Relaxed structures: Mg3Zn5O8

In Mg3Zn5O8, every Mg atom was replaced by Cu or Cd. Each began in the structure of Mg3Zn5O8, and the atoms and the lattice relaxed within its symmetry.

Cd3Zn5O8 (Amm2), relaxed in LDA (VASP):
{"group": "Amm2", "cell": {"a": 3.289, "b": 13.274, "c": 9.397}, "sites": [["Cd", "2b", 0.5, 0, 0.6585], ["Cd", "4d", 0, 0.1245, 0.3662], ["O", "2a", 0, 0, 0.5114], ["O", "2a", 0, 0, 0.9786], ["O", "4d", 0, 0.2489, 0.0126], ["O", "4e", 0.5, 0.1184, 0.2175], ["O", "4e", 0.5, 0.1437, 0.7703], ["Zn", "2b", 0.5, 0, 0.0973], ["Zn", "4d", 0, 0.133, 0.8849], ["Zn", "4e", 0.5, 0.2497, 0.1256]]}

Cd3Zn5O8 (Amm2), held on the lattice of Mg3Zn5O8, relaxed in LDA (VASP):
{"group": "Amm2", "cell": {"a": 3.2, "b": 12.761, "c": 8.976}, "sites": [["Cd", "2b", 0.5, 0, 0.6739], ["Cd", "4d", 0, 0.1178, 0.3597], ["O", "2a", 0, 0, 0.5221], ["O", "2a", 0, 0, 0.965], ["O", "4d", 0, 0.2412, 0.515], ["O", "4e", 0.5, 0.1171, 0.2079], ["O", "4e", 0.5, 0.1478, 0.7798], ["Zn", "2b", 0.5, 0, 0.0818], ["Zn", "4d", 0, 0.14, 0.8914], ["Zn", "4e", 0.5, 0.246, 0.6247]]}
